Relaxed structures: CoNi2Cu3Al6

In CoNi2Cu3Al6, one Ni atom in 4 was replaced by Fe, Pt or Au. All runs used one cell of 24 atoms, in which the atoms and the lattice relaxed.

CoNi2Cu3Al6 (Cmmm), spin-polarized, relaxed in r2SCAN (doubtful):
{"group": "Cmmm", "cell": {"a": 5.856, "b": 17.292, "c": 2.902}, "sites": [["Al", "4f", 0.25, 0.25, 0.5], ["Al", "8q", 0.236, 0.417, 0.5], ["Co", "2b", 0, 0.5, 0], ["Cu", "2a", 0, 0, 0], ["Cu", "4i", 0, 0.1642, 0], ["Ni", "4i", 0, 0.3317, 0]]}

CoNi2Cu3Al6 (Cmmm), spin-polarized, relaxed in HSE06 (doubtful):
{"group": "Cmmm", "cell": {"a": 5.871, "b": 17.348, "c": 2.933}, "sites": [["Al", "4f", 0.25, 0.25, 0.5], ["Al", "8q", 0.2344, 0.4161, 0.5], ["Co", "2b", 0, 0.5, 0], ["Cu", "2a", 0, 0, 0], ["Cu", "4i", 0, 0.1644, 0], ["Ni", "4i", 0, 0.3312, 0]]}

Fe substituting for Ni in CoNi2Cu3Al6 (Cmmm), 1 in 4, spin-polarized, relaxed in PBEsol:
24
Lattice="0 0 -5.7335 -5.8978 0 0 -2.9489 8.6359 0" pbc="T T T"
Al -4.334 1.424 -4.296
Al -1.564 1.424 -4.296
Al -7.364 4.324 -4.308
Al -4.431 4.324 -4.308
Al -7.274 7.205 -4.31
Al -4.521 7.205 -4.31
Co -2.949 0.005 -2.867
Cu -5.898 2.811 -2.867
Ni -2.949 2.939 -2.867
Ni -5.898 5.731 -2.867
Cu -2.949 5.819 -2.867
Cu -2.949 8.604 -2.867
Al -4.334 1.424 -1.438
Al -1.564 1.424 -1.438
Al -7.364 4.324 -1.425
Al -4.431 4.324 -1.425
Al -7.274 7.205 -1.424
Al -4.521 7.205 -1.424
Cu -5.898 0.016 0
Co -2.949 0 0
Cu -5.898 2.842 0
Ni -2.949 2.886 0
Fe -5.898 5.715 0
Cu -2.949 5.812 0

Fe substituting for Ni in CoNi2Cu3Al6 (Cmmm), 1 in 4, spin-polarized, relaxed in r2SCAN (doubtful):
24
Lattice="0 0 -5.8245 -5.8321 0 0 -2.9161 8.6715 0" pbc="T T T"
Al -4.296 1.437 -4.362
Al -1.536 1.437 -4.362
Al -7.288 4.337 -4.37
Al -4.376 4.337 -4.37
Al -7.198 7.233 -4.382
Al -4.466 7.233 -4.382
Co -2.916 0.013 -2.912
Cu -5.832 2.841 -2.912
Ni -2.916 2.939 -2.912
Ni -5.832 5.757 -2.912
Cu -2.916 5.839 -2.912
Cu -2.916 8.637 -2.912
Al -4.296 1.437 -1.463
Al -1.536 1.437 -1.463
Al -7.288 4.337 -1.455
Al -4.376 4.337 -1.455
Al -7.198 7.233 -1.442
Al -4.466 7.233 -1.442
Cu -5.832 0.02 0
Co -2.916 0.031 0
Cu -5.832 2.848 0
Ni -2.916 2.896 0
Fe -5.832 5.717 0
Cu -2.916 5.819 0

Fe substituting for Ni in CoNi2Cu3Al6 (Cmmm), 1 in 4, spin-polarized, relaxed in HSE06 (doubtful):
24
Lattice="0 0 -5.9026 -5.8317 0 0 -2.9159 8.7188 0" pbc="T T T"
Al -4.285 1.46 -4.424
Al -1.547 1.46 -4.424
Al -7.286 4.356 -4.424
Al -4.378 4.356 -4.424
Al -7.192 7.263 -4.446
Al -4.472 7.263 -4.446
Co -2.916 0.009 -2.951
Cu -5.832 2.855 -2.951
Ni -2.916 2.962 -2.951
Ni -5.832 5.791 -2.951
Cu -2.916 5.866 -2.951
Cu -2.916 8.691 -2.951
Al -4.285 1.46 -1.479
Al -1.547 1.46 -1.479
Al -7.286 4.356 -1.478
Al -4.378 4.356 -1.478
Al -7.192 7.263 -1.456
Al -4.472 7.263 -1.456
Cu -5.832 0.029 0
Co -2.916 0.04 0
Cu -5.832 2.854 0
Ni -2.916 2.923 0
Fe -5.832 5.737 0
Cu -2.916 5.837 0

Pt substituting for Ni in CoNi2Cu3Al6 (Cmmm), 1 in 4, spin-polarized, relaxed in PBEsol:
24
Lattice="0 0 -5.7983 -5.9285 0 0 -2.9642 8.6742 0" pbc="T T T"
Al -4.355 1.43 -4.367
Al -1.574 1.43 -4.367
Al -4.405 4.296 -4.31
Al -1.523 4.296 -4.31
Al -7.355 7.288 -4.308
Al -4.502 7.288 -4.308
Co -2.964 0.022 -2.899
Cu -5.928 0.071 -2.899
Cu -5.928 2.812 -2.899
Ni -2.964 2.858 -2.899
Ni -5.928 5.754 -2.899
Cu -2.964 5.845 -2.899
Al -4.405 4.296 -1.488
Al -1.523 4.296 -1.488
Al -7.355 7.288 -1.49
Al -4.502 7.288 -1.49
Al -4.355 1.43 -1.432
Al -1.574 1.43 -1.432
Cu -5.928 2.84 0
Ni -2.964 2.921 0
Pt -5.928 5.743 0
Cu -2.964 5.846 0
Co -5.928 8.661 0
Cu -2.964 8.665 0

Pt substituting for Ni in CoNi2Cu3Al6 (Cmmm), 1 in 4, spin-polarized, relaxed in r2SCAN (doubtful):
24
Lattice="0 0 -5.8533 -5.874 0 0 -2.937 8.72 0" pbc="T T T"
Al -4.322 1.447 -4.405
Al -1.552 1.447 -4.405
Al -4.368 4.319 -4.349
Al -1.506 4.319 -4.349
Al -7.295 7.316 -4.347
Al -4.453 7.316 -4.347
Co -2.937 0.021 -2.927
Cu -5.874 0.067 -2.927
Cu -5.874 2.838 -2.927
Ni -2.937 2.876 -2.927
Ni -5.874 5.789 -2.927
Cu -2.937 5.86 -2.927
Al -4.368 4.319 -1.504
Al -1.506 4.319 -1.504
Al -7.295 7.316 -1.507
Al -4.453 7.316 -1.507
Al -4.322 1.447 -1.448
Al -1.552 1.447 -1.448
Cu -5.874 2.863 0
Ni -2.937 2.934 0
Pt -5.874 5.776 0
Cu -2.937 5.857 0
Co -5.874 8.715 0
Cu -2.937 8.713 0

Pt substituting for Ni in CoNi2Cu3Al6 (Cmmm), 1 in 4, spin-polarized, relaxed in HSE06 (doubtful):
24
Lattice="0 0 -5.9141 -5.8931 0 0 -2.9466 8.7376 0" pbc="T T T"
Al -4.327 1.465 -4.451
Al -1.567 1.465 -4.451
Al -4.383 4.33 -4.394
Al -1.51 4.33 -4.394
Al -7.309 7.314 -4.39
Al -4.477 7.314 -4.39
Co -2.947 0.023 -2.957
Cu -5.893 0.063 -2.957
Cu -5.893 2.845 -2.957
Ni -2.947 2.892 -2.957
Ni -5.893 5.797 -2.957
Cu -2.947 5.87 -2.957
Al -4.327 1.465 -1.463
Al -1.567 1.465 -1.463
Al -4.383 4.33 -1.521
Al -1.51 4.33 -1.521
Al -7.309 7.314 -1.524
Al -4.477 7.314 -1.524
Cu -5.893 2.878 0
Ni -2.947 2.947 0
Pt -5.893 5.779 0
Cu -2.947 5.864 0
Co -5.893 8.728 0
Cu -2.947 8.73 0

Au substituting for Ni in CoNi2Cu3Al6 (Cmmm), 1 in 4, spin-polarized, relaxed in PBEsol:
24
Lattice="0 0 -5.8459 -5.9118 0 0 -2.9559 8.7132 0" pbc="T T T"
Al -4.34 1.434 -4.407
Al -1.572 1.434 -4.407
Al -4.381 4.292 -4.324
Al -1.53 4.292 -4.324
Al -7.358 7.346 -4.324
Al -4.466 7.346 -4.324
Co -2.956 0.019 -2.923
Cu -5.912 0.112 -2.923
Cu -5.912 2.818 -2.923
Ni -2.956 2.847 -2.923
Ni -5.912 5.784 -2.923
Cu -2.956 5.865 -2.923
Al -4.381 4.292 -1.522
Al -1.53 4.292 -1.522
Al -7.358 7.346 -1.521
Al -4.466 7.346 -1.521
Al -4.34 1.434 -1.439
Al -1.572 1.434 -1.439
Cu -5.912 2.833 0
Ni -2.956 2.947 0
Au -5.912 5.772 0
Cu -2.956 5.858 0
Co -5.912 8.699 0
Cu -2.956 8.712 0

Au substituting for Ni in CoNi2Cu3Al6 (Cmmm), 1 in 4, spin-polarized, relaxed in r2SCAN (doubtful):
24
Lattice="0 0 -5.8759 -5.8809 0 0 -2.9404 8.7557 0" pbc="T T T"
Al -4.323 1.451 -4.427
Al -1.558 1.451 -4.427
Al -4.361 4.312 -4.347
Al -1.52 4.312 -4.347
Al -7.326 7.374 -4.344
Al -4.436 7.374 -4.344
Co -2.94 0.019 -2.938
Cu -5.881 0.109 -2.938
Cu -5.881 2.841 -2.938
Ni -2.94 2.862 -2.938
Ni -5.881 5.821 -2.938
Cu -2.94 5.878 -2.938
Al -4.361 4.312 -1.529
Al -1.52 4.312 -1.529
Al -7.326 7.374 -1.532
Al -4.436 7.374 -1.532
Al -4.323 1.451 -1.449
Al -1.558 1.451 -1.449
Cu 0 0.001 0
Cu -5.881 2.856 0
Ni -2.94 2.951 0
Au -5.881 5.81 0
Cu -2.94 5.874 0
Co -5.881 8.746 0

Au substituting for Ni in CoNi2Cu3Al6 (Cmmm), 1 in 4, spin-polarized, relaxed in HSE06 (doubtful):
24
Lattice="0 0 -5.9557 -5.8874 0 0 -2.9437 8.7743 0" pbc="T T T"
Al -4.322 1.474 -4.488
Al -1.565 1.474 -4.488
Al -4.364 4.322 -4.405
Al -1.523 4.322 -4.405
Al -7.328 7.368 -4.397
Al -4.447 7.368 -4.397
Co -2.944 0.025 -2.978
Cu -5.887 0.105 -2.978
Cu -5.887 2.851 -2.978
Ni -2.944 2.879 -2.978
Ni -5.887 5.825 -2.978
Cu -2.944 5.882 -2.978
Al -4.364 4.322 -1.551
Al -1.523 4.322 -1.551
Al -7.328 7.368 -1.559
Al -4.447 7.368 -1.559
Al -4.322 1.474 -1.468
Al -1.565 1.474 -1.468
Cu -5.887 2.878 0
Ni -2.944 2.961 0
Au -5.887 5.815 0
Cu -2.944 5.884 0
Co -5.887 8.759 0
Cu -2.944 8.77 0
